Relaxed structures from a DFT study of As on O's site in ZrO2 (P42/nmc)

They can include metastable forms and reference structures, such as a clean host or a free molecule. Learned potentials proposed many of the starting structures, and made any amorphous part.

A periodic cell (AsO95Zr48, charge +7), relaxed in r2SCAN:
144
Lattice="0 -7.2017 10.4544 7.2017 -10.8025 0 7.2017 10.8025 0" pbc="T T T"
O 8.147 -6.106 0.159
O 8.165 -2.647 0.167
O 4.451 0.888 0.225
O 8.108 0.869 0.196
O 8.167 4.402 0.235
O 8.144 7.883 0.177
O 4.845 -6.461 0.286
O 4.404 -2.682 0.273
O 12.118 -2.574 0.322
O 4.432 4.447 0.266
O 12.131 0.887 0.4
As 6.629 -9.912 1.012
Zr 8.356 -7.759 1.311
Zr 4.515 -4.507 1.264
Zr 11.73 -4.527 1.265
Zr 8.092 -4.363 1.341
Zr 1.149 -1.271 1.317
Zr 4.504 -0.9 1.305
Zr 8.004 -0.9 1.298
Zr 8.005 2.641 1.322
Zr 4.509 2.674 1.318
Zr 11.495 -0.994 1.429
Zr 11.488 2.763 1.443
Zr 8.087 6.133 1.361
O 8.36 -9.914 1.462
O 6.389 -8.567 2.225
O 13.595 -0.456 2.229
O 9.918 -4.42 2.348
O 2.715 -4.608 2.375
O 6.297 -4.587 2.37
O 6.268 -0.958 2.372
O 9.751 -0.973 2.409
O 6.27 2.718 2.392
O 9.749 2.743 2.438
O 6.293 6.358 2.4
O 9.963 -8.113 2.493
O 2.764 -0.919 2.495
O 8.089 -6.346 2.838
O 8.03 0.876 2.831
O 4.534 -6.514 2.9
O 4.493 -2.798 2.864
O 8.038 -2.75 2.855
O 0.884 -2.672 2.853
O 11.738 -2.506 2.91
O 4.54 0.882 2.852
O 11.518 0.882 2.896
O 8.033 4.526 2.882
O 4.493 4.563 2.864
Zr 6.264 -2.655 3.927
Zr 9.863 -2.702 3.943
Zr 2.645 -6.306 3.956
Zr 9.94 -6.3 3.965
Zr 6.295 -6.169 3.989
Zr 13.496 -2.856 4.014
Zr 2.735 -2.724 3.963
Zr 2.862 0.877 4.022
Zr 6.294 0.903 3.963
Zr 9.765 0.886 3.973
Zr 6.263 4.454 3.958
Zr 6.042 -9.928 4.114
O 6.244 -11.771 4.948
O 6.246 -8.06 4.914
O 9.878 -8.109 5.03
O 13.467 -4.569 5.048
O 2.648 -4.508 5.019
O 9.86 -4.505 4.997
O 6.29 -4.442 5.019
O 2.662 -0.924 5.03
O 6.249 -0.892 5.011
O 9.917 -0.897 5.017
O 6.217 2.67 5.009
O 9.912 2.676 5.033
O 8.032 -9.917 5.194
O 8.048 -6.29 5.449
O 4.53 -9.915 5.524
O 4.486 -6.25 5.476
O 11.639 -6.316 5.48
O 11.668 -2.754 5.482
O 0.851 -2.736 5.462
O 4.451 -2.694 5.474
O 8.105 -2.674 5.465
O 4.399 0.877 5.463
O 8.074 0.895 5.462
O 8.105 4.462 5.476
Zr 8.092 -11.72 6.448
Zr 8.051 -8.124 6.427
Zr 11.635 -8.115 6.54
Zr 4.49 -8.047 6.519
Zr 4.497 -4.471 6.544
Zr 8.068 -4.475 6.519
Zr 11.63 -4.507 6.53
Zr 8.1 -0.902 6.544
Zr 0.972 -4.512 6.555
Zr 11.66 -0.966 6.565
Zr 4.481 -0.934 6.581
Zr 8.181 2.677 6.564
O 6.308 -11.808 7.583
O 9.859 -11.705 7.594
O 2.757 -8.136 7.643
O 6.285 -8.118 7.554
O 9.811 -8.127 7.594
O 2.754 -4.481 7.643
O 6.278 -4.5 7.614
O 9.847 -4.518 7.624
O 13.473 -4.541 7.616
O 9.87 -0.923 7.62
O 6.306 -0.834 7.632
O 6.293 2.719 7.596
O 8.056 -9.933 7.944
O 11.586 -6.353 8.049
O 1.006 -6.31 8.032
O 8.045 -6.316 8.036
O 8.118 -13.566 8.063
O 4.512 -9.996 8.091
O 4.512 -6.322 8.065
O 8.08 -2.71 8.085
O 11.687 -2.724 8.097
O 4.521 -2.639 8.078
O 4.493 0.921 8.101
O 8.119 0.932 8.08
Zr 13.486 -6.317 8.709
Zr 9.835 -9.873 9.046
Zr 6.321 -13.363 9.085
Zr 2.73 -9.996 9.139
Zr 6.29 -9.868 9.078
Zr 2.805 -6.316 9.119
Zr 6.293 -6.32 9.132
Zr 9.768 -6.333 9.066
Zr 6.294 -2.78 9.141
Zr 9.873 -2.782 9.126
Zr 2.713 -2.637 9.128
Zr 6.321 0.735 9.115
O 6.958 -15.773 10.244
O 6.266 -11.608 10.188
O 10.112 -11.584 10.167
O 2.606 -8.105 10.25
O 6.265 -8.111 10.201
O 10.092 -8.062 10.235
O 6.282 -4.544 10.239
O 6.284 -1.026 10.22
O 10.08 -1.043 10.198
O 6.954 3.145 10.245
O 10.075 -4.611 10.262
O 2.614 -4.519 10.251

A periodic cell (AsO95Zr48, charge +6, atomic moments summing to 0.8 μB), relaxed in r2SCAN:
144
Lattice="0 -7.2017 10.4544 7.2017 -10.8025 0 7.2017 10.8025 0" pbc="T T T"
O 4.534 0.897 0.212
O 8.088 0.887 0.235
O 4.735 -6.409 0.297
O 8.168 -6.168 0.261
O 4.41 -2.665 0.294
O 8.174 -2.645 0.259
O 12.025 -2.566 0.305
O 4.404 4.442 0.283
O 8.178 4.43 0.274
O 8.111 7.988 0.267
O 12.093 0.895 0.367
As 6.563 -9.873 0.955
Zr 4.517 -4.487 1.321
Zr 11.735 -4.522 1.315
Zr 4.535 -0.872 1.306
Zr 8.012 -0.878 1.337
Zr 4.54 2.665 1.32
Zr 8.013 2.659 1.342
Zr 8.321 -7.829 1.42
Zr 8.113 -4.386 1.363
Zr 1.122 -1.17 1.427
Zr 8.113 6.183 1.36
Zr 11.473 -0.986 1.467
Zr 11.461 2.791 1.466
O 13.504 -0.514 2.145
O 6.282 -8.452 2.165
O 6.318 -4.615 2.388
O 2.706 -4.547 2.411
O 9.914 -4.457 2.397
O 6.271 -0.938 2.407
O 6.274 2.721 2.412
O 6.325 6.421 2.389
O 10.039 -7.978 2.462
O 2.841 -1.016 2.473
O 9.747 -0.955 2.47
O 9.746 2.746 2.48
O 8.256 -9.9 2.793
O 4.511 -6.457 2.91
O 8.088 -6.398 2.905
O 4.542 -2.844 2.909
O 8.053 -2.758 2.908
O 0.888 -2.594 2.914
O 11.718 -2.542 2.914
O 4.5 0.898 2.859
O 8.038 0.891 2.875
O 11.557 0.89 2.925
O 4.549 4.643 2.893
O 8.052 4.554 2.894
Zr 6.271 -9.917 4.034
Zr 2.648 -6.297 3.985
Zr 9.97 -6.289 3.973
Zr 6.288 -6.163 4.02
Zr 13.496 -2.837 4.027
Zr 2.759 -2.706 3.992
Zr 9.864 -2.692 3.989
Zr 6.286 -2.648 3.964
Zr 2.731 0.886 3.963
Zr 6.265 0.902 3.988
Zr 9.809 0.891 3.99
Zr 6.293 4.464 3.976
O 6.313 -11.755 4.902
O 6.311 -8.057 4.893
O 9.873 -8.116 5.024
O 13.492 -4.561 5.042
O 2.698 -4.509 5.049
O 9.915 -4.491 5.033
O 2.664 -0.892 5.037
O 6.292 -0.896 5.039
O 6.285 2.685 5.013
O 6.305 -4.425 5.056
O 9.948 -0.881 5.054
O 9.941 2.683 5.057
O 4.627 -9.911 5.529
O 8.025 -9.911 5.468
O 4.537 -6.258 5.496
O 8.078 -6.26 5.491
O 11.659 -6.326 5.493
O 0.893 -2.732 5.505
O 4.454 -2.67 5.51
O 8.152 -2.668 5.51
O 11.714 -2.721 5.51
O 4.484 0.884 5.5
O 8.105 0.894 5.508
O 8.142 4.473 5.487
Zr 8.127 -11.72 6.527
Zr 4.532 -8.088 6.516
Zr 8.084 -8.092 6.492
Zr 11.636 -8.14 6.533
Zr 11.63 -4.495 6.538
Zr 1.002 -4.499 6.56
Zr 4.529 -4.466 6.566
Zr 8.091 -4.468 6.553
Zr 4.49 -0.895 6.594
Zr 8.136 -0.892 6.589
Zr 11.701 -0.911 6.562
Zr 8.194 2.676 6.565
O 6.324 -11.804 7.604
O 9.892 -11.732 7.645
O 6.314 -8.123 7.58
O 9.846 -8.121 7.628
O 6.314 -4.483 7.642
O 13.502 -4.532 7.568
O 6.299 2.716 7.59
O 2.782 -8.137 7.663
O 2.78 -4.466 7.678
O 9.856 -4.482 7.656
O 9.921 -0.904 7.657
O 6.319 -0.814 7.652
O 1.031 -6.304 8.011
O 8.128 -13.568 8.128
O 4.529 -9.962 8.128
O 8.105 -9.951 8.092
O 4.556 -6.303 8.064
O 8.073 -6.303 8.074
O 11.593 -6.306 8.054
O 11.715 -2.753 8.137
O 8.103 -2.665 8.127
O 4.536 -2.649 8.123
O 4.501 0.924 8.129
O 8.139 0.937 8.133
Zr 13.506 -6.289 8.67
Zr 6.329 -13.404 9.135
Zr 6.319 -9.88 9.122
Zr 9.883 -9.868 9.135
Zr 2.826 -6.315 9.075
Zr 9.796 -6.313 9.095
Zr 6.327 0.761 9.141
Zr 2.741 -9.942 9.184
Zr 6.312 -6.309 9.165
Zr 6.315 -2.751 9.157
Zr 2.725 -2.665 9.181
Zr 9.911 -2.738 9.165
O 6.899 -15.664 10.156
O 6.285 -11.635 10.217
O 10.063 -11.607 10.224
O 6.302 -8.116 10.223
O 6.304 -4.512 10.25
O 6.291 -0.998 10.24
O 10.01 -0.976 10.244
O 7.007 3.184 10.185
O 2.577 -8.001 10.32
O 10.051 -8.03 10.289
O 2.547 -4.632 10.314
O 10.042 -4.6 10.297

A periodic cell (AsO39Zr20, charge +1), relaxed in r2SCAN:
60
Lattice="3.6008 7.2017 -5.2272 3.6008 7.2017 5.2272 7.2017 -3.6008 -5.2272" pbc="T T T"
O 9.599 2.598 -7.925
O 8.043 4.528 -7.722
Zr 6.312 4.461 -6.577
Zr 9.833 4.455 -6.52
O 6.797 6.235 -5.778
O 6.034 2.655 -5.691
O 10.056 2.669 -5.383
O 9.913 6.227 -5.422
O 13.407 9.877 -5.359
O 8.139 4.358 -5.08
O 4.497 4.526 -5.084
O 8.257 8.17 -5.075
O 8.066 1.154 -5.016
O 11.671 8.068 -4.936
As 4.894 8.048 -4.728
Zr 11.572 9.999 -4.056
Zr 4.528 2.627 -4.043
Zr 7.985 6.248 -4.002
Zr 7.968 -0.472 -3.873
Zr 11.668 6.343 -3.886
Zr 7.946 9.889 -3.928
Zr 8.266 2.839 -3.775
Zr 4.139 5.952 -3.7
O 6.322 2.938 -3.111
O 6.184 5.948 -3.099
O 2.68 2.41 -2.968
O 9.839 9.766 -2.999
O 10.079 2.894 -2.753
O 9.864 6.156 -2.835
O 6.209 10.003 -2.829
O 6.356 -0.949 -2.74
O 4.799 0.971 -2.536
O 7.927 7.982 -2.498
O 8.141 11.731 -2.456
O 4.297 4.33 -2.358
O 8.095 4.518 -2.41
O 8.143 1.08 -2.349
O 11.617 7.852 -2.299
O 4.444 7.764 -2.235
Zr 6.2 4.479 -1.468
Zr 3.051 0.946 -1.417
Zr 9.746 8.076 -1.44
Zr 6.204 8.135 -1.251
Zr 6.405 11.744 -1.305
Zr 6.394 0.822 -1.186
Zr 2.518 4.537 -1.239
Zr 9.754 4.553 -1.234
O 6.541 2.71 -0.451
O 6.21 6.279 -0.407
O 2.836 2.823 -0.294
O 6.306 9.957 -0.289
O 9.947 6.414 -0.153
O 7.995 8.037 0.131
O 4.701 4.409 0.228
O 8.127 4.607 0.182
O 4.562 8.116 0.412
Zr 4.602 6.196 1.178
Zr 8.159 6.34 1.315
O 6.328 6.574 2.228
O 4.592 8.155 3.824

A periodic cell (AsO39Zr20, charge +1), relaxed in r2SCAN:
60
Lattice="3.6008 7.2017 -5.2272 3.6008 7.2017 5.2272 7.2017 -3.6008 -5.2272" pbc="T T T"
O 9.703 2.554 -7.969
O 8.11 4.514 -7.626
Zr 6.34 4.473 -6.55
Zr 9.863 4.498 -6.464
O 6.52 6.297 -5.676
O 6.156 2.686 -5.595
O 10.043 2.713 -5.42
O 9.959 6.296 -5.411
O 13.662 10.006 -5.37
O 8.086 1.214 -5.113
O 4.474 4.435 -5.059
O 8.174 8.178 -5.1
O 8.168 4.509 -5.011
O 11.846 8.081 -4.96
Zr 4.535 2.592 -4.057
Zr 7.949 6.392 -3.989
As 5.356 8.209 -3.953
Zr 11.647 9.917 -3.994
Zr 7.976 -0.328 -3.868
Zr 8.019 9.892 -3.918
Zr 8.169 2.878 -3.811
Zr 4.256 5.943 -3.765
Zr 11.63 6.279 -3.846
O 2.739 2.502 -3.048
O 6.28 2.855 -2.99
O 6.268 5.883 -2.966
O 6.318 10.585 -3.033
O 9.773 6.269 -2.853
O 9.89 9.823 -2.926
O 9.973 2.765 -2.805
O 6.389 -0.976 -2.739
O 4.695 0.907 -2.491
O 4.349 4.369 -2.36
O 8.025 8.103 -2.434
O 8.254 11.865 -2.395
O 8.033 1.13 -2.329
O 8.127 4.419 -2.315
O 11.663 7.866 -2.342
O 4.506 7.66 -2.232
Zr 2.867 0.898 -1.545
Zr 6.227 4.428 -1.39
Zr 9.853 8.083 -1.392
Zr 9.86 4.538 -1.31
Zr 6.39 11.759 -1.32
Zr 6.324 0.863 -1.214
Zr 2.6 4.516 -1.243
Zr 6.31 7.986 -1.212
O 6.402 9.853 -0.476
O 2.526 2.621 -0.319
O 6.432 2.677 -0.292
O 6.268 6.19 -0.294
O 10.071 6.32 -0.172
O 4.502 4.407 0.197
O 8.176 4.512 0.239
O 8.115 7.969 0.154
O 4.574 8.104 0.328
Zr 4.535 6.223 1.26
Zr 8.198 6.241 1.325
O 6.379 6.485 2.216
O 4.509 8.191 3.077

A periodic cell (AsO39Zr20, charge +1), relaxed in r2SCAN:
60
Lattice="3.6008 7.2017 -5.2272 3.6008 7.2017 5.2272 7.2017 -3.6008 -5.2272" pbc="T T T"
O 9.756 2.569 -8.009
O 8.158 4.579 -7.691
Zr 6.399 4.465 -6.58
Zr 9.93 4.484 -6.503
O 6.572 6.213 -5.617
O 6.305 2.697 -5.523
O 10.01 2.669 -5.481
O 9.94 6.289 -5.546
O 13.393 9.822 -5.444
O 8.173 8.095 -5.05
O 8.117 1.013 -5.001
O 4.491 4.387 -5.014
O 8.196 4.452 -5.048
O 11.585 8.119 -4.938
Zr 8.005 6.261 -3.962
Zr 11.648 6.362 -3.956
Zr 8.13 9.869 -4.002
Zr 11.658 9.944 -3.998
Zr 4.481 2.59 -3.898
Zr 8.128 2.811 -3.887
Zr 8.24 -0.516 -3.751
Zr 4.305 5.905 -3.755
O 9.867 6.07 -2.952
O 6.394 -0.747 -2.907
O 2.634 2.479 -2.897
O 6.302 2.708 -2.916
O 9.972 2.912 -2.876
O 6.189 6.131 -2.933
O 9.898 9.898 -2.885
O 6.419 10.037 -2.802
O 4.649 0.92 -2.463
O 7.968 4.486 -2.453
O 8.035 8.022 -2.464
O 8.195 11.866 -2.354
O 8.213 1.079 -2.302
O 4.38 4.322 -2.309
O 11.608 7.926 -2.342
O 4.497 8.096 -2.32
Zr 9.798 8.131 -1.355
Zr 2.956 0.885 -1.34
Zr 6.381 0.9 -1.304
Zr 2.547 4.496 -1.273
Zr 6.218 4.509 -1.323
Zr 9.66 4.523 -1.326
Zr 6.266 8.125 -1.283
Zr 6.451 11.713 -1.286
O 9.677 6.389 -0.357
O 6.303 2.707 -0.281
O 6.273 6.317 -0.33
O 6.194 9.938 -0.268
O 2.842 2.783 -0.244
O 8.043 4.513 0.177
O 8.013 8.146 0.171
O 4.622 4.493 0.28
As 0.942 0.894 0.423
O 4.501 8.103 0.372
Zr 4.551 6.244 1.268
Zr 8.185 6.343 1.264
O 6.334 6.539 2.263
O 4.506 8.105 3.732

A periodic cell (AsO39Zr20, atomic moments summing to 0.7 μB), relaxed in r2SCAN:
60
Lattice="3.6008 7.2017 -5.2272 3.6008 7.2017 5.2272 7.2017 -3.6008 -5.2272" pbc="T T T"
O 9.958 2.533 -8.148
O 8.287 4.541 -7.7
Zr 6.487 4.535 -6.656
Zr 10.006 4.444 -6.5
O 9.884 2.627 -5.569
O 9.854 6.275 -5.632
O 6.306 2.785 -5.522
O 6.261 6.217 -5.37
O 8.142 4.502 -5.088
O 8.047 0.898 -5.048
O 8.081 8.044 -5.041
O 4.33 4.394 -4.854
O 11.559 8.036 -4.939
Zr 8.056 2.754 -3.992
Zr 8.085 6.275 -3.982
Zr 8.229 9.813 -4.01
Zr 11.781 9.879 -4.003
Zr 11.703 6.272 -3.936
Zr 4.473 2.613 -3.815
Zr 8.445 -0.583 -3.715
Zr 4.696 5.964 -3.729
O 6.413 -0.625 -3.064
O 9.859 6.068 -3.059
O 6.305 2.476 -2.964
O 9.865 2.849 -3.032
O 9.95 10.026 -2.887
O 2.659 2.657 -2.775
O 6.371 6.341 -2.695
O 6.586 10.038 -2.709
O 7.857 4.408 -2.505
O 8.17 8.117 -2.477
O 4.493 0.921 -2.366
O 11.627 8.038 -2.39
O 8.239 0.966 -2.318
O 4.541 4.381 -2.223
O 4.598 8.322 -2.211
O 8.171 12.013 -2.151
Zr 9.691 4.467 -1.555
Zr 6.369 0.878 -1.39
Zr 2.77 0.864 -1.295
Zr 2.597 4.469 -1.342
Zr 6.417 8.122 -1.282
Zr 9.873 8.186 -1.296
Zr 6.41 11.661 -1.191
Zr 6.29 4.576 -1.11
O 9.408 6.366 -0.603
O 9.49 2.637 -0.463
O 6.253 2.662 -0.297
O 6.277 6.396 -0.153
O 6.183 9.859 -0.168
O 2.781 2.742 -0.147
O 7.965 4.496 0.225
O 8.078 8.195 0.219
As 0.473 0.924 0.439
O 4.632 4.518 0.42
O 4.379 8.063 0.356
Zr 8.238 6.313 1.229
Zr 4.584 6.312 1.434
O 6.444 6.33 2.42
O 4.524 8.015 3.01

A periodic cell (AsO39Zr20, charge +7), relaxed in HSE06:
60
Lattice="3.6008 7.2017 -5.2272 3.6008 7.2017 5.2272 7.2017 -3.6008 -5.2272" pbc="T T T"
O 9.943 3.173 -8.289
O 9.937 5.817 -8.267
O 7.902 4.5 -7.538
Zr 6.155 4.524 -6.495
Zr 9.701 4.52 -6.336
O 6.857 -1.351 -5.49
O 9.863 2.66 -5.517
O 10.047 6.402 -5.487
O 6.273 2.743 -5.328
O 6.27 6.315 -5.289
O 8.017 0.969 -5.078
O 4.389 4.416 -5.095
O 11.915 8.262 -5.058
O 8.113 8.175 -5.046
O 8.195 4.58 -4.927
As 6.547 -2.695 -4.291
Zr 11.775 6.257 -4.048
Zr 4.492 2.629 -3.924
Zr 7.952 2.758 -3.91
Zr 4.688 6.04 -3.897
Zr 8.029 6.437 -3.855
Zr 8.263 -0.604 -3.845
O 4.668 8.118 -3.839
Zr 8.038 9.916 -3.834
Zr 11.509 9.836 -3.736
O 9.829 2.668 -2.869
O 9.9 6.392 -2.862
O 2.783 2.605 -2.69
O 6.198 2.723 -2.679
O 9.803 9.803 -2.655
O 6.256 6.351 -2.602
O 6.298 9.937 -2.613
O 8.08 11.715 -2.474
O 4.609 0.706 -2.38
O 8.011 0.883 -2.419
O 7.972 4.523 -2.415
O 4.403 4.569 -2.449
O 8.087 8.082 -2.4
O 11.781 8.183 -2.442
Zr 9.902 4.53 -1.844
Zr 2.845 0.889 -1.358
Zr 6.154 4.506 -1.337
Zr 9.948 8.148 -1.326
Zr 6.314 11.623 -1.321
Zr 2.664 4.353 -1.2
Zr 6.367 1.075 -1.132
Zr 6.492 7.989 -1.111
O 10.525 3.212 -0.287
O 4.5 8.026 -0.151
O 2.588 2.637 -0.072
O 6.331 9.802 -0.073
O 6.392 2.819 -0.013
O 6.361 6.162 0.004
O 4.413 4.432 0.151
O 8.205 7.955 0.197
O 8.456 4.483 0.411
Zr 4.409 6.279 1.195
Zr 7.855 6.278 1.526
O 4.497 8.149 2.461
O 6.166 6.376 2.57

A periodic cell (AsO39Zr20, charge +6, net moment 1 μB), relaxed in HSE06:
60
Lattice="3.6008 7.2017 -5.2272 3.6008 7.2017 5.2272 7.2017 -3.6008 -5.2272" pbc="T T T"
O 9.871 3.148 -8.389
O 7.911 4.483 -7.58
Zr 9.878 4.515 -6.472
Zr 6.223 4.562 -6.468
O 9.863 2.658 -5.615
O 10.089 6.397 -5.622
O 6.294 2.73 -5.373
O 6.195 6.426 -5.319
O 8.177 8.176 -5.051
O 8.05 0.922 -4.998
O 4.415 4.446 -4.992
O 8.171 4.596 -5.011
O 11.932 8.26 -5.018
As 6.468 -2.673 -4.391
Zr 4.511 2.582 -3.99
Zr 7.978 2.775 -3.976
Zr 11.81 6.279 -4.033
Zr 8.052 6.411 -3.95
Zr 8.242 -0.694 -3.756
Zr 4.648 6.116 -3.818
Zr 8.073 9.875 -3.827
Zr 11.473 9.822 -3.724
O 6.244 -1.314 -3.133
O 9.854 2.685 -2.95
O 9.907 6.35 -2.988
O 2.817 2.693 -2.734
O 6.185 2.72 -2.735
O 6.353 6.223 -2.74
O 9.772 9.78 -2.66
O 6.367 10.026 -2.675
O 7.994 4.436 -2.461
O 4.645 8.119 -2.506
O 4.578 0.726 -2.412
O 8.039 0.854 -2.391
O 8.049 8.035 -2.391
O 11.739 8.174 -2.391
O 8.116 11.756 -2.386
O 4.385 4.7 -2.346
Zr 9.913 4.537 -1.911
Zr 2.785 0.895 -1.437
Zr 6.185 4.496 -1.385
Zr 6.269 8.016 -1.305
Zr 9.885 8.107 -1.293
Zr 6.353 11.646 -1.287
Zr 6.348 1.075 -1.173
Zr 2.613 4.316 -1.158
O 10.542 3.196 -0.376
O 10.368 5.933 -0.384
O 6.32 9.8 -0.156
O 2.465 2.494 -0.062
O 6.308 6.176 -0.105
O 6.399 2.824 -0.047
O 4.451 8.039 0.123
O 4.341 4.375 0.216
O 8.256 7.962 0.209
O 8.41 4.479 0.333
Zr 4.432 6.222 1.208
Zr 7.838 6.318 1.432
O 6.176 6.355 2.498
O 4.593 8.203 2.62

A periodic cell (AsO39Zr20, charge +5), relaxed in HSE06:
60
Lattice="3.6008 7.2017 -5.2272 3.6008 7.2017 5.2272 7.2017 -3.6008 -5.2272" pbc="T T T"
O 9.893 3.126 -8.359
O 7.954 4.496 -7.587
Zr 6.256 4.521 -6.491
Zr 9.921 4.52 -6.474
O 13.97 10.077 -5.71
O 9.882 2.67 -5.637
O 10.077 6.387 -5.629
O 6.32 2.681 -5.401
O 6.173 6.431 -5.361
O 8.121 0.938 -4.962
O 4.505 4.4 -4.987
O 8.118 4.6 -5.016
O 8.19 8.184 -5.037
O 11.863 8.221 -4.982
As 6.582 -2.654 -4.316
Zr 4.511 2.574 -3.979
Zr 7.98 2.793 -3.987
Zr 11.8 6.271 -3.99
Zr 4.619 6.092 -3.893
Zr 8.047 6.402 -3.943
Zr 8.098 9.884 -3.816
Zr 8.283 -0.68 -3.742
Zr 11.508 9.833 -3.746
O 6.27 -1.277 -3.127
O 9.843 2.727 -3.02
O 9.898 6.292 -3.035
O 6.313 6.255 -2.784
O 2.816 2.675 -2.743
O 6.195 2.723 -2.75
O 9.801 9.82 -2.696
O 6.396 10.01 -2.698
O 4.606 0.721 -2.409
O 8.066 0.868 -2.361
O 7.982 4.465 -2.448
O 4.368 4.69 -2.375
O 8.073 8.024 -2.379
O 4.609 8.18 -2.356
O 11.742 8.161 -2.384
O 8.123 11.771 -2.39
Zr 9.876 4.507 -1.809
Zr 2.799 0.888 -1.436
Zr 6.156 4.514 -1.41
Zr 9.894 8.038 -1.283
Zr 6.287 8.053 -1.273
Zr 6.365 1.07 -1.163
Zr 2.613 4.328 -1.156
Zr 6.356 11.731 -1.25
O 10.214 6.132 -0.464
O 6.312 9.847 -0.157
O 2.454 2.493 -0.083
O 6.437 2.855 -0.08
O 6.339 6.161 -0.135
O 4.352 4.376 0.207
O 4.487 8.038 0.223
O 8.187 7.994 0.215
O 8.524 4.473 0.338
Zr 4.446 6.213 1.24
Zr 7.88 6.321 1.403
O 6.207 6.358 2.456
O 4.576 8.194 2.764

A periodic cell (AsO39Zr20, charge +4, net moment 1 μB), relaxed in HSE06:
60
Lattice="3.6008 7.2017 -5.2272 3.6008 7.2017 5.2272 7.2017 -3.6008 -5.2272" pbc="T T T"
O 9.91 3.159 -8.447
O 7.986 4.499 -7.559
Zr 6.249 4.492 -6.507
Zr 9.914 4.525 -6.506
O 10.031 2.692 -5.698
O 13.934 9.921 -5.711
O 9.955 6.367 -5.629
O 6.334 2.642 -5.407
O 6.17 6.39 -5.385
O 4.566 4.345 -4.969
O 8.089 4.565 -5
O 8.14 8.156 -5.036
O 11.796 8.178 -4.964
O 8.269 1.016 -4.922
As 6.659 -2.669 -4.387
Zr 4.524 2.536 -3.968
Zr 7.961 2.817 -3.93
Zr 4.651 6.035 -3.897
Zr 11.811 6.274 -3.919
Zr 8.086 6.372 -3.947
Zr 8.283 -0.649 -3.798
Zr 8.085 9.873 -3.834
Zr 11.5 9.868 -3.814
O 6.278 -1.315 -3.218
O 9.828 2.784 -3.028
O 9.913 6.301 -3.012
O 6.214 2.724 -2.75
O 6.331 6.29 -2.796
O 2.821 2.666 -2.748
O 9.813 9.878 -2.737
O 6.382 9.971 -2.72
O 4.611 0.713 -2.42
O 7.995 4.503 -2.426
O 4.415 4.67 -2.35
O 8.094 8.052 -2.388
O 11.779 8.216 -2.37
O 8.095 11.758 -2.377
O 8.052 0.844 -2.342
O 4.576 8.209 -2.284
Zr 9.878 4.505 -1.684
Zr 2.812 0.86 -1.409
Zr 6.22 4.527 -1.338
Zr 6.283 8.075 -1.284
Zr 9.899 8.067 -1.319
Zr 6.336 1.031 -1.172
Zr 2.655 4.347 -1.164
Zr 6.339 11.677 -1.242
O 10.295 6.297 -0.463
O 6.258 6.234 -0.162
O 2.493 2.512 -0.103
O 6.356 2.784 -0.107
O 6.325 9.857 -0.146
O 4.38 4.386 0.238
O 8.16 7.981 0.206
O 8.22 4.495 0.277
O 4.487 8.102 0.303
Zr 4.413 6.239 1.237
Zr 7.855 6.281 1.358
O 6.2 6.339 2.438
O 4.572 8.194 2.884

A periodic cell (AsO39Zr20, charge +3), relaxed in HSE06:
60
Lattice="3.6008 7.2017 -5.2272 3.6008 7.2017 5.2272 7.2017 -3.6008 -5.2272" pbc="T T T"
O 9.676 2.664 -7.931
O 8.057 4.555 -7.63
Zr 6.283 4.492 -6.55
Zr 9.881 4.509 -6.52
O 6.346 6.517 -5.597
O 6.278 2.675 -5.526
O 9.917 2.748 -5.413
O 9.924 6.293 -5.429
O 13.599 9.975 -5.4
O 8.286 8.142 -5.098
O 8.094 1.006 -4.952
O 4.498 4.398 -5.039
O 8.041 4.56 -5.04
O 11.741 8.145 -4.972
As 5.751 7.657 -4.185
Zr 4.583 2.572 -4.03
Zr 8.229 6.335 -3.97
Zr 8.037 9.815 -3.952
Zr 8.068 2.825 -3.929
Zr 11.707 6.342 -3.938
Zr 11.562 9.945 -3.931
Zr 8.075 -0.639 -3.792
Zr 4.082 5.872 -3.782
O 6.116 6.236 -3.102
O 2.733 2.63 -2.994
O 6.302 2.802 -2.89
O 9.816 9.939 -2.86
O 6.341 10.158 -2.851
O 6.297 -0.902 -2.797
O 9.814 2.769 -2.825
O 9.899 6.267 -2.845
O 4.641 0.953 -2.527
O 8.074 0.923 -2.371
O 8.019 4.626 -2.419
O 8.068 8.029 -2.399
O 4.374 4.439 -2.294
O 11.649 7.996 -2.337
O 4.506 8.168 -2.304
O 8.138 11.942 -2.32
Zr 2.807 0.994 -1.696
Zr 9.786 4.487 -1.386
Zr 6.309 0.899 -1.273
Zr 6.224 4.448 -1.317
Zr 9.876 8.019 -1.32
Zr 6.332 11.719 -1.331
Zr 2.583 4.513 -1.177
Zr 6.266 8.099 -1.208
O 6.184 6.253 -0.362
O 2.488 2.609 -0.317
O 6.348 2.731 -0.257
O 6.312 9.892 -0.289
O 10.113 6.189 -0.18
O 8.09 4.503 0.188
O 8.134 7.989 0.158
O 4.388 4.424 0.295
O 4.532 8.116 0.323
Zr 8.163 6.226 1.297
Zr 4.448 6.274 1.305
O 6.354 6.441 2.228
O 4.466 8.081 2.991
